Computed properties of Zn2Ge2Se3Te3 (Cm)

Zn2Ge2Se3Te3 was modelled from Zn2Si2Se3Te3 (Cm; itself made from As2Se3 by substitution) by replacing Si by Ge.

How was it computed?
Structure relaxed by PBE+D3(BJ) in the program VASP.

Computing times, on virtual CPUs of a shared server
Method | k-points | One run
PBE+D3(BJ) (VASP) | 8×8×3 | 5.3 min on 2 CPUs
One run is the wall time to compute the 10-atom cell from scratch, at fixed geometry with those k-points, plus any analysis of its bands, orbitals and charges, which differs between methods.

A machine-learned potential finds that this structure, once disturbed, distorts and gains at least 22 meV per atom. The density of states is a broadened average over interpolated bands, and can be 20% or more from the value at the Fermi level itself. In a related crystal, the density of states at E_F still moved on a denser k-mesh.

Where are the atoms?
data_Zn2Ge2Se3Te3
_symmetry_space_group_name_H-M 'Cm'
_symmetry_Int_Tables_number 8
_cell_length_a 14.294
_cell_length_b 3.533
_cell_length_c 10.498
_cell_angle_alpha 90
_cell_angle_beta 98.13
_cell_angle_gamma 90
loop_
_atom_site_label
_atom_site_fract_x
_atom_site_fract_y
_atom_site_fract_z
Ge1 0.3468 0 0.4678
Ge2 0.6521 0 0.5302
Zn1 0.8104 0 0.1088
Zn2 0.1793 0 0.9081
Se1 0.1813 0 0.3585
Se2 0.8185 0 0.6371
Se3 0.6408 0 0.0559
Te1 0.9374 0 0.3155
Te2 0.0644 0 0.6845
Te3 0.369 0 0.9337

What does the calculation predict?
Formation energy (eV/atom): PBE+D3(BJ) gives −0.118
Volume per atom (Å³): PBE+D3(BJ) gives 26.24
Density of states at E_F (states/eV per atom): PBE+D3(BJ) gives 0.35

It has no band gap in PBE+D3(BJ), and the states at the Fermi level are mainly Te p and Se p. Local-orbital rev-vdW-DF2 in the program CP2K has no result, as its relaxation didn't settle in 14 steps. Local-orbital LDA in the program SIESTA has no result, as its relaxation didn't settle in 14 steps.